Orthorhombic SbAlNP from first principles

SbAlNP was built from GaAlNP (Pmm2; itself made from GaAlN2 by substitution) by replacing Ga by Sb.

Structure relaxed by PBEsol in the program VASP. Also run on that structure: LAK (VASP). Relaxed separately: the machine-learned potential PET-MAD-S 1.6.

Computing times, on virtual CPUs of a shared server
Method | k-points | One run
PBEsol (VASP) | 12×11×8 | 76 s on 1 CPU
LAK (VASP) | 12×11×8 | 3.4 min on 1 CPU
PET-MAD-S 1.6 | n/a | under 1 s on 1 CPU
One run is the wall time to compute the 4-atom cell from scratch, at fixed geometry with those k-points, plus any analysis of its bands, orbitals and charges, which differs between methods.

The cell's proportions changed by 27% as it relaxed. A machine-learned potential finds that this structure, once disturbed, distorts and gains at least 115 meV per atom. The density of states is a broadened average over interpolated bands, and can be 20% or more from the value at the Fermi level itself. The formation energy's elemental references include orthorhombic P. The Fermi velocity is from interpolated bands, which at times puts it 10 to 20% too low.

The crystal is orthorhombic (Pmm2). Its primitive cell in JSON:
{"lattice_angstrom": [[3.4188, 0.0, 0.0], [0.0, 4.3244, 0.0], [0.0, 0.0, 4.7318]], "species": ["N", "Al", "P", "Sb"], "fractional": [[0.0, 0.5, 0.2604], [0.5, 0.5, 0.4457], [0.5, 0.0, 0.6912], [0.0, 0.0, 0.1027]]}

Formation energy (eV/atom): PBEsol gives −0.112, PET-MAD-S 1.6 gives −0.095
Volume per atom (Å³): PBEsol gives 17.49, PET-MAD-S 1.6 gives 17.52
Density of states at E_F (states/eV per atom): PBEsol gives 0.23, LAK gives 0.20
Mean Fermi velocity (10⁵ m/s): PBEsol gives 6.0, LAK gives 6.6

It has no band gap in PBEsol.

At 0 K, PET-MAD-S 1.6 finds it unstable against strain.